Crystal record: LaAl2LuO6 (P3m1)

This crystal was derived from LaY2LuO6 (P3m1; itself made from La2O3 by substitution) by replacing Y by Al.

The geometry is from r2SCAN (our DFT code, 500 eV cutoff) under symmetry constraints. Single-point runs followed with the hybrid HSE06 (our DFT code). Values from PBEsol (our DFT code) follow a separate relaxation.

Computing times, on virtual CPUs of a shared AMD EPYC server
Method | k-points | One run
r2SCAN (our DFT code) | 8×8×2 | 37 s on 1 CPU
PBEsol (our DFT code) | 8×8×2 | 30 s on 1 CPU
r2SCAN+D3(BJ) (our DFT code) | 8×8×2 | 24 s on 1 CPU
mTASK (VASP) | 8×8×2 | not given
HSE06 (our DFT code) | 5×5×1 | 31 s on 1 CPU
DD-r2SCANH (our DFT code) | 5×5×1 | 69 s on 1 CPU
HSE06+BSE (VASP) | 7×7×2 | not given
One run is the wall time to compute the 10-atom cell from scratch, at fixed geometry with those k-points, plus any analysis of its bands, orbitals and charges, which differs between methods. One run of DD-r2SCANH (our DFT code) leaves out the run for its permittivity. The time of a method with +BSE in its name includes its semilocal bands and screening, but not the run whose gap it borrows.

A machine-learned potential finds that this structure, once disturbed, distorts and gains at least 250 meV per atom.

Property | Method and value
Band gap (eV) | r2SCAN gives 3.04, HSE06 gives 3.99, PBEsol gives 2.45
Formation energy (eV/atom) | r2SCAN gives −3.105, PBEsol gives −2.914
Volume per atom (Å³) | r2SCAN gives 12.70, PBEsol gives 12.28
Mean static permittivity | r2SCAN gives 13.7, PBEsol gives 16.3
Harmonic-mean electron mass (m_e) | r2SCAN gives 0.404, PBEsol gives 0.366
Harmonic-mean hole mass (m_e) | r2SCAN gives 1.67, PBEsol gives 1.61

In r2SCAN the gap is indirect; the valence edge is mainly O p; the conduction edge is mainly Al s and O s. The hybrid DD-r2SCANH in our DFT code disagrees on the band gap, giving 5.24 eV. Excitons were added by the Bethe-Salpeter equation (HSE06+BSE, in VASP), on r2SCAN bands moved rigidly to the gap of HSE06. The equation's k-mesh and limited bands can put its refractive index 5% off, or 10% near the absorption edge. HSE06's gap is often 1 to 3 eV too narrow in a wide-gap crystal, and about 1 eV in a thin film, which puts the excitons too low by as much, and an index up to 15% too high. In HSE06+BSE, the mean refractive index at 589 nm is 2.03.

At 0 K, r2SCAN finds no imaginary vibration at the zone centre, though PBEsol finds it unstable against strain.

The crystal is trigonal, P3m1 (No. 156), with a = 3.354 Å, c = 13.042 Å. Its sites are O 1c (2/3, 1/3, 0.2111), 1b (1/3, 2/3, 0.3651), 1a (0, 0, 0.0058), 1c (2/3, 1/3, 0.6900), 1b (1/3, 2/3, 0.8439), 1a (0, 0, 0.5237); Al 1c (2/3, 1/3, 0.3454), 1c (2/3, 1/3, 0.8241); La 1b (1/3, 2/3, 0.0963); Lu 1b (1/3, 2/3, 0.5944).